Computed properties of Mn7Co (Pmmm)

Mn7Co was derived from Fe7Co (Pmmm; itself made from Fe by substitution) by replacing Fe by Mn.

How was it computed?
PBE: plane-wave DFT (VASP), gave the structure
PET-OMat-S: machine-learned potential, relaxed for itself

Computing times, on virtual CPUs of a shared server
Method | k-points | One run
PBE (VASP) | 16×10×4 | 3.5 min on 12 CPUs
PET-OMat-S | n/a | under 1 s on 1 CPU
One run is the wall time to compute the 8-atom cell from scratch, at fixed geometry with those k-points, plus any analysis of its bands, orbitals and charges, which differs between methods.

The density of states is a broadened average over interpolated bands, and can be 20% or more from the value at the Fermi level itself. The formation energy's elemental references include antiferromagnetic fcc Mn. Bulk Mn7Co was computed with one antiparallel order, which can lower its symmetry. At its relaxed geometry under PBE, the parallel order ends about 100 meV per magnetic atom higher, and no other order was tried.

Where are the atoms?
The crystal is orthorhombic (Pmmm). Its primitive cell in POSCAR format:
Mn7Co
1.0
2.5484 0 0
0 3.4654 0
0 0 10.2389
Mn Co
7 1
Direct
0 0 0.6217
0.5 0.5 0.7439
0 0 0.8732
0.5 0.5 0
0 0 0.1268
0.5 0.5 0.2561
0 0 0.3783
0.5 0.5 0.5

What does the calculation predict?
Property | Method and value
Formation energy (eV/atom) | PBE gives 0.003, PET-OMat-S gives −0.007
Spin moment per atom (μB) | PBE gives 0.09
Volume per atom (Å³) | PBE gives 11.30, PET-OMat-S gives 11.11
Bulk modulus (GPa) | PET-OMat-S gives 93
Density of states at E_F (states/eV per atom) | PBE gives 1.21

It has no band gap in PBE, and the states at the Fermi level are mainly Mn d.

What is known of its stability?
At 0 K, PET-OMat-S finds no imaginary vibration in a supercell of 64 atoms.